Relaxed structures: In3Te4

In In3Te4, one In atom in 12 (site 1 of 2) was replaced by Co or Sb. All runs used one cell of 28 atoms, in which the atoms and the lattice relaxed.

In3Te4 (R-3m), relaxed in r2SCAN+rVV10 (our DFT code):
{"group": "R-3m", "cell": {"a": 4.285, "c": 40.826}, "sites": [["In", "3a", 0, 0, 0], ["In", "6c", 0, 0, 0.4259], ["Te", "6c", 0, 0, 0.1281], ["Te", "6c", 0, 0, 0.2906]]}

Co substituting for In (site 1 of 2) in In3Te4 (R-3m), 1 in 12, relaxed in r2SCAN+rVV10 (our DFT code):
{"group": "R-3m", "cell": {"a": 8.496, "c": 40.249}, "sites": [["Co", "3a", 0, 0, 0], ["In", "6c", 0, 0, 0.4226], ["In", "9e", 0, 0.5, 0], ["In", "18h", 0.0072, 0.5036, 0.574], ["Te", "6c", 0, 0, 0.1318], ["Te", "6c", 0, 0, 0.2902], ["Te", "18h", 0.0044, 0.5022, 0.1272], ["Te", "18h", 0.0405, 0.5202, 0.7051]]}

Co substituting for In (site 1 of 2) in In3Te4 (R-3m), 1 in 12, relaxed in rVV10 (our DFT code):
{"group": "R-3m", "cell": {"a": 8.739, "c": 39.775}, "sites": [["Co", "3a", 0, 0, 0], ["In", "6c", 0, 0, 0.4243], ["In", "9e", 0, 0.5, 0], ["In", "18h", 0.0063, 0.5031, 0.5716], ["Te", "6c", 0, 0, 0.1357], ["Te", "6c", 0, 0, 0.2884], ["Te", "18h", 0.0056, 0.5028, 0.1308], ["Te", "18h", 0.0454, 0.5227, 0.706]]}

Co substituting for In (site 1 of 2) in In3Te4 (R-3m), 1 in 12, relaxed in optPBE-vdW (VASP):
{"group": "R-3m", "cell": {"a": 8.71, "c": 40.319}, "sites": [["Co", "3a", 0, 0, 0], ["In", "6c", 0, 0, 0.4238], ["In", "9e", 0, 0.5, 0], ["In", "18h", 0.0072, 0.5036, 0.5728], ["Te", "6c", 0, 0, 0.1339], ["Te", "6c", 0, 0, 0.2892], ["Te", "18h", 0.0045, 0.5023, 0.129], ["Te", "18h", 0.0457, 0.5228, 0.7054]]}

Sb substituting for In (site 1 of 2) in In3Te4 (R-3m), 1 in 12, relaxed in r2SCAN+rVV10 (our DFT code):
{"group": "R-3m", "cell": {"a": 8.573, "c": 41.028}, "sites": [["In", "6c", 0, 0, 0.4271], ["In", "9e", 0, 0.5, 0], ["In", "18h", 0.0006, 0.5003, 0.4261], ["Sb", "3a", 0, 0, 0], ["Te", "6c", 0, 0, 0.1281], ["Te", "6c", 0, 0, 0.2906], ["Te", "18h", 0.0015, 0.5008, 0.8715], ["Te", "18h", 0.0023, 0.5011, 0.2902]]}

Sb substituting for In (site 1 of 2) in In3Te4 (R-3m), 1 in 12, relaxed in rVV10 (our DFT code):
{"group": "R-3m", "cell": {"a": 8.791, "c": 40.878}, "sites": [["In", "6c", 0, 0, 0.4298], ["In", "9e", 0, 0.5, 0], ["In", "18h", 0.0003, 0.5002, 0.4281], ["Sb", "3a", 0, 0, 0], ["Te", "6c", 0, 0, 0.1314], ["Te", "6c", 0, 0, 0.2893], ["Te", "18h", 0.0011, 0.5005, 0.2892], ["Te", "18h", 0.0021, 0.501, 0.8682]]}

Sb substituting for In (site 1 of 2) in In3Te4 (R-3m), 1 in 12, relaxed in optPBE-vdW (VASP):
{"group": "R-3m", "cell": {"a": 8.763, "c": 41.562}, "sites": [["In", "6c", 0, 0, 0.4283], ["In", "9e", 0, 0.5, 0], ["In", "18h", 0.0004, 0.5002, 0.4268], ["Sb", "3a", 0, 0, 0], ["Te", "6c", 0, 0, 0.1291], ["Te", "6c", 0, 0, 0.2902], ["Te", "18h", 0.0009, 0.5005, 0.29], ["Te", "18h", 0.002, 0.501, 0.8704]]}
